Relaxed structures: InI

Hydrostatic pressure was applied to InI. The atoms and the lattice relaxed at each pressure.

InI (Cmcm), at 1.5 GPa, relaxed in r2SCAN (VASP):
{"group": "Cmcm", "cell": {"a": 4.799, "b": 12.534, "c": 4.659}, "sites": [["I", "4c", 0, 0.147, 0.75], ["In", "4c", 0, 0.4021, 0.75]]}

InI (Cmcm), at 3 GPa, relaxed in r2SCAN (VASP):
{"group": "Cmcm", "cell": {"a": 4.732, "b": 12.31, "c": 4.555}, "sites": [["I", "4c", 0, 0.1472, 0.75], ["In", "4c", 0, 0.4045, 0.75]]}

InI (Cmcm), at 6 GPa, relaxed in r2SCAN (VASP):
{"group": "Cmcm", "cell": {"a": 4.633, "b": 12.004, "c": 4.418}, "sites": [["I", "4c", 0, 0.1471, 0.75], ["In", "4c", 0, 0.4065, 0.75]]}
